Relaxed structures: IrPt

One point defect at a time was put into IrPt: Ir vacancy; Pt vacancy. The perfect cell has 32 atoms. Its lattice was held, and the atoms relaxed.

A neutral Ir vacancy in IrPt (R-3m), 32-atom cell, relaxed in LDA (VASP):
{"group": "R-3m", "cell": {"a": 10.965, "c": 13.279}, "sites": [["Ir", "9e", 0, 0.5, 0], ["Ir", "18f", 0, 0.2521, 0], ["Ir", "18h", 0.0828, 0.1656, 0.6684], ["Pt", "3b", 0, 0, 0.5], ["Pt", "9d", 0, 0.5, 0.5], ["Pt", "18g", 0, 0.2506, 0.5], ["Pt", "18h", 0.0821, 0.1641, 0.1614]]}

A neutral Pt vacancy in IrPt (R-3m), 32-atom cell, relaxed in LDA (VASP):
{"group": "R-3m", "cell": {"a": 10.965, "c": 13.279}, "sites": [["Ir", "3b", 0, 0, 0.5], ["Ir", "9d", 0, 0.5, 0.5], ["Ir", "18g", 0, 0.2513, 0.5], ["Ir", "18h", 0.0819, 0.1638, 0.167], ["Pt", "9e", 0, 0.5, 0], ["Pt", "18f", 0, 0.2409, 0], ["Pt", "18h", 0.0846, 0.1693, 0.6662]]}
